Relaxed structures: ZnSiCS

Films of ZnSiCS with (11-20) faces were cut to different thicknesses. Each has the bulk's composition, and bare surfaces. Indices refer to the conventional cell of the ordered crystal (R3m). The in-plane lattice was held at the bulk's, and all atoms relaxed.

The (11-20) surface of ZnSiCS (R3m), 4.9 Å film, relaxed in PBEsol (GPAW):
12
Lattice="6.1824 0 0 -1.7609 5.4369 0 0 0 16.2995" pbc="T T F"
S 5.094 2.609 6.093
C 3.069 0.107 6.645
Zn -0.429 4.72 6.559
Si 3.218 1.876 6.873
Zn 0.257 2.243 8.15
C 2.243 2.882 8.15
Si 2.095 4.796 8.15
S 4.228 5.436 8.15
Si 3.218 1.876 9.426
C 3.069 0.107 9.654
Zn -0.429 4.72 9.741
S 5.094 2.609 10.207
